Relaxed structures: Ti6CoCu

In Ti6CoCu, every Cu atom was replaced by Pd, Ag or Au. Each began in the structure of Ti6CoCu, and the atoms and the lattice relaxed within its symmetry.

Ti6CoCu (I4/mmm), relaxed in PBEsol:
{"group": "I4/mmm", "cell": {"a": 4.179, "c": 13.565}, "sites": [["Co", "2a", 0, 0, 0], ["Cu", "2b", 0, 0, 0.5], ["Ti", "4e", 0, 0, 0.2495], ["Ti", "8g", 0, 0.5, 0.1127]]}

Ti6CoCu (I4/mmm), relaxed in r2SCAN+rVV10:
{"group": "I4/mmm", "cell": {"a": 4.198, "c": 13.719}, "sites": [["Co", "2a", 0, 0, 0], ["Cu", "2b", 0, 0, 0.5], ["Ti", "4e", 0, 0, 0.2495], ["Ti", "8g", 0, 0.5, 0.112]]}

Ti6CoCu (I4/mmm), relaxed in HSE06:
{"group": "I4/mmm", "cell": {"a": 4.172, "c": 14.005}, "sites": [["Co", "2a", 0, 0, 0], ["Cu", "2b", 0, 0, 0.5], ["Ti", "4e", 0, 0, 0.2498], ["Ti", "8g", 0, 0.5, 0.1123]]}

Ti6CoPd (I4/mmm), relaxed in PBEsol:
{"group": "I4/mmm", "cell": {"a": 4.286, "c": 13.191}, "sites": [["Co", "2a", 0, 0, 0], ["Pd", "2b", 0, 0, 0.5], ["Ti", "4e", 0, 0, 0.2487], ["Ti", "8g", 0, 0.5, 0.1161]]}

Ti6CoPd (I4/mmm), relaxed in r2SCAN+rVV10:
{"group": "I4/mmm", "cell": {"a": 4.302, "c": 13.351}, "sites": [["Co", "2a", 0, 0, 0], ["Pd", "2b", 0, 0, 0.5], ["Ti", "4e", 0, 0, 0.2486], ["Ti", "8g", 0, 0.5, 0.1156]]}

Ti6CoPd (I4/mmm), relaxed in HSE06:
{"group": "I4/mmm", "cell": {"a": 4.263, "c": 13.683}, "sites": [["Co", "2a", 0, 0, 0], ["Pd", "2b", 0, 0, 0.5], ["Ti", "4e", 0, 0, 0.2481], ["Ti", "8g", 0, 0.5, 0.1156]]}

Ti6CoAg (I4/mmm), relaxed in r2SCAN+rVV10:
{"group": "I4/mmm", "cell": {"a": 4.277, "c": 13.833}, "sites": [["Ag", "2b", 0, 0, 0.5], ["Co", "2a", 0, 0, 0], ["Ti", "4e", 0, 0, 0.2488], ["Ti", "8g", 0, 0.5, 0.1179]]}

Ti6CoAg (I4/mmm), relaxed in HSE06:
{"group": "I4/mmm", "cell": {"a": 4.182, "c": 14.617}, "sites": [["Ag", "2b", 0, 0, 0.5], ["Co", "2a", 0, 0, 0], ["Ti", "4e", 0, 0, 0.2497], ["Ti", "8g", 0, 0.5, 0.1181]]}

Ti6CoAu (I4/mmm), relaxed in PBEsol:
{"group": "I4/mmm", "cell": {"a": 4.326, "c": 13.233}, "sites": [["Au", "2b", 0, 0, 0.5], ["Co", "2a", 0, 0, 0], ["Ti", "4e", 0, 0, 0.2482], ["Ti", "8g", 0, 0.5, 0.1193]]}

Ti6CoAu (I4/mmm), relaxed in r2SCAN+rVV10:
{"group": "I4/mmm", "cell": {"a": 4.338, "c": 13.417}, "sites": [["Au", "2b", 0, 0, 0.5], ["Co", "2a", 0, 0, 0], ["Ti", "4e", 0, 0, 0.2482], ["Ti", "8g", 0, 0.5, 0.1186]]}
